Crystal record: RuPdSi2 (P21)

This crystal was modelled from CoPdSi2 (P21; itself made from CoSi by substitution) by replacing Co by Ru.

We optimised the atoms and lattice with plane-wave PBEsol, keeping the symmetry. For comparison we relaxed it with the machine-learned potential PET-OMat-S.

Computing times, on virtual CPUs of a shared Intel Xeon (Granite Rapids) server
Method | k-points | One run
PBEsol | 9×9×9 | 3.2 min on 2 CPUs
r2SCAN | 9×9×9 | 4.6 min on 1 CPU
HSE06 | 5×5×5 | 4.3 min on 2 CPUs
PET-OMat-S | n/a | under 1 s on 1 CPU
One run is the wall time to compute the 8-atom cell from scratch, at fixed geometry with those k-points, plus any analysis of its bands, orbitals and charges, which differs between methods.

Formation energy (eV/atom): PBEsol gives −0.656, PET-OMat-S gives −0.557
Volume per atom (Å³): PBEsol gives 13.11, PET-OMat-S gives 13.49
Bulk modulus (GPa): PET-OMat-S gives 196

It has no band gap in PBEsol.

At 0 K, PET-OMat-S finds no imaginary vibration in a supercell of 64 atoms.

The crystal is monoclinic (P21). Its primitive cell in JSON:
{"lattice_angstrom": [[4.7155, 0.0, 0.0706], [0.0, 4.7083, 0.0], [0.0707, 0.0, 4.7251]], "species": ["Si", "Si", "Si", "Si", "Ru", "Ru", "Pd", "Pd"], "fractional": [[0.1593, 0.3419, 0.4223], [0.3511, 0.6626, 0.8965], [0.6489, 0.1626, 0.1035], [0.8407, 0.8419, 0.5777], [0.6527, 0.3472, 0.6139], [0.3473, 0.8472, 0.3861], [0.8552, 0.6484, 0.0911], [0.1448, 0.1484, 0.9089]]}